Relaxed structures: CsRbBr2Cl4

In CsRbBr2Cl4, every Cl atom was replaced by F or I. Each began in the structure of CsRbBr2Cl4, and the atoms and the lattice relaxed within its symmetry.

CsRbBr2Cl4 (R-3m), relaxed in HSE06 (VASP):
{"group": "R-3m", "cell": {"a": 6.295, "c": 23.626}, "sites": [["Br", "6c", 0, 0, 0.2523], ["Cl", "6c", 0, 0, 0.1519], ["Cl", "6c", 0, 0, 0.3536], ["Cs", "3a", 0, 0, 0], ["Rb", "3b", 0, 0, 0.5]]}

CsRbBr2Cl4 (R-3m), relaxed in PBEsol (GPAW):
{"group": "R-3m", "cell": {"a": 6.063, "c": 23.321}, "sites": [["Br", "6c", 0, 0, 0.2517], ["Cl", "6c", 0, 0, 0.1492], ["Cl", "6c", 0, 0, 0.3547], ["Cs", "3a", 0, 0, 0], ["Rb", "3b", 0, 0, 0.5]]}

CsRbBr2Cl4 (R-3m), relaxed in r2SCAN (VASP):
{"group": "R-3m", "cell": {"a": 6.16, "c": 23.495}, "sites": [["Br", "6c", 0, 0, 0.2519], ["Cl", "6c", 0, 0, 0.1498], ["Cl", "6c", 0, 0, 0.3547], ["Cs", "3a", 0, 0, 0], ["Rb", "3b", 0, 0, 0.5]]}

CsRbBr2Cl4 (R-3m), relaxed in MS0 (VASP):
{"group": "R-3m", "cell": {"a": 6.248, "c": 23.579}, "sites": [["Br", "6c", 0, 0, 0.2522], ["Cl", "6c", 0, 0, 0.1507], ["Cl", "6c", 0, 0, 0.3545], ["Cs", "3a", 0, 0, 0], ["Rb", "3b", 0, 0, 0.5]]}

CsRbBr2Cl4 (R-3m), relaxed in r2SCAN+rVV10 (VASP):
{"group": "R-3m", "cell": {"a": 6.041, "c": 23.208}, "sites": [["Br", "6c", 0, 0, 0.2518], ["Cl", "6c", 0, 0, 0.1486], ["Cl", "6c", 0, 0, 0.3558], ["Cs", "3a", 0, 0, 0], ["Rb", "3b", 0, 0, 0.5]]}

CsRbBr2Cl4 (R-3m), relaxed in LDA (SIESTA):
{"group": "R-3m", "cell": {"a": 5.736, "c": 22.741}, "sites": [["Br", "6c", 0, 0, 0.2516], ["Cl", "6c", 0, 0, 0.1465], ["Cl", "6c", 0, 0, 0.3573], ["Cs", "3a", 0, 0, 0], ["Rb", "3b", 0, 0, 0.5]]}

CsRbBr2F4 (R-3m), unstable to distortion according to a learned potential, relaxed in PBEsol (GPAW):
{"group": "R-3m", "cell": {"a": 5.56, "c": 19.733}, "sites": [["Br", "6c", 0, 0, 0.2505], ["Cs", "3a", 0, 0, 0], ["F", "6c", 0, 0, 0.1506], ["F", "6c", 0, 0, 0.3508], ["Rb", "3b", 0, 0, 0.5]]}

CsRbBr2F4 (R-3m), unstable to distortion according to a learned potential, relaxed in r2SCAN (VASP):
{"group": "R-3m", "cell": {"a": 5.576, "c": 19.865}, "sites": [["Br", "6c", 0, 0, 0.2501], ["Cs", "3a", 0, 0, 0], ["F", "6c", 0, 0, 0.1511], ["F", "6c", 0, 0, 0.3497], ["Rb", "3b", 0, 0, 0.5]]}

CsRbBr2F4 (R-3m), unstable to distortion according to a learned potential, relaxed in LDA (SIESTA) (doubtful: it relaxed to a cell whose proportions differ from the given one's by over 8%):
{"group": "R-3m", "cell": {"a": 5.21, "c": 19.499}, "sites": [["Br", "6c", 0, 0, 0.2492], ["Cs", "3a", 0, 0, 0], ["F", "6c", 0, 0, 0.1482], ["F", "6c", 0, 0, 0.3507], ["Rb", "3b", 0, 0, 0.5]]}

CsRbBr2I4 (R-3m), relaxed in PBEsol (GPAW):
{"group": "R-3m", "cell": {"a": 6.677, "c": 26.099}, "sites": [["Br", "6c", 0, 0, 0.2515], ["Cs", "3a", 0, 0, 0], ["I", "6c", 0, 0, 0.1464], ["I", "6c", 0, 0, 0.3569], ["Rb", "3b", 0, 0, 0.5]]}

CsRbBr2I4 (R-3m), relaxed in r2SCAN (VASP):
{"group": "R-3m", "cell": {"a": 6.852, "c": 26.336}, "sites": [["Br", "6c", 0, 0, 0.2519], ["Cs", "3a", 0, 0, 0], ["I", "6c", 0, 0, 0.1472], ["I", "6c", 0, 0, 0.3574], ["Rb", "3b", 0, 0, 0.5]]}

CsRbBr2I4 (R-3m), relaxed in MS0 (VASP):
{"group": "R-3m", "cell": {"a": 6.951, "c": 26.446}, "sites": [["Br", "6c", 0, 0, 0.2521], ["Cs", "3a", 0, 0, 0], ["I", "6c", 0, 0, 0.1484], ["I", "6c", 0, 0, 0.3566], ["Rb", "3b", 0, 0, 0.5]]}

CsRbBr2I4 (R-3m), relaxed in r2SCAN+rVV10 (VASP):
{"group": "R-3m", "cell": {"a": 6.699, "c": 25.97}, "sites": [["Br", "6c", 0, 0, 0.2518], ["Cs", "3a", 0, 0, 0], ["I", "6c", 0, 0, 0.1458], ["I", "6c", 0, 0, 0.3586], ["Rb", "3b", 0, 0, 0.5]]}

CsRbBr2I4 (R-3m), relaxed in LDA (SIESTA):
{"group": "R-3m", "cell": {"a": 6.306, "c": 25.332}, "sites": [["Br", "6c", 0, 0, 0.2516], ["Cs", "3a", 0, 0, 0], ["I", "6c", 0, 0, 0.1428], ["I", "6c", 0, 0, 0.3608], ["Rb", "3b", 0, 0, 0.5]]}
